Relaxed structures: TiFe

Biaxial strain was applied to TiFe in the (001) plane. Positive strain is tensile. The atoms and the rest of the lattice relaxed, so that the only stress is the imposed one.

TiFe (Pm-3m), +1.2% biaxial strain in the (001) plane, relaxed in PBEsol:
{"group": "P4/mmm", "cell": {"a": 2.952, "c": 2.9}, "sites": [["Fe", "1d", 0.5, 0.5, 0.5], ["Ti", "1a", 0, 0, 0]]}

TiFe (Pm-3m), +2.4% biaxial strain in the (001) plane, relaxed in PBEsol:
{"group": "P4/mmm", "cell": {"a": 2.987, "c": 2.885}, "sites": [["Fe", "1d", 0.5, 0.5, 0.5], ["Ti", "1a", 0, 0, 0]]}

TiFe (Pm-3m), +3.6% biaxial strain in the (001) plane, relaxed in PBEsol:
{"group": "P4/mmm", "cell": {"a": 3.022, "c": 2.871}, "sites": [["Fe", "1d", 0.5, 0.5, 0.5], ["Ti", "1a", 0, 0, 0]]}

TiFe (Pm-3m), +3.6% biaxial strain in the (001) plane, other dimensions held, relaxed in PBEsol:
{"group": "P4/mmm", "cell": {"a": 3.022, "c": 2.917}, "sites": [["Fe", "1d", 0.5, 0.5, 0.5], ["Ti", "1a", 0, 0, 0]]}
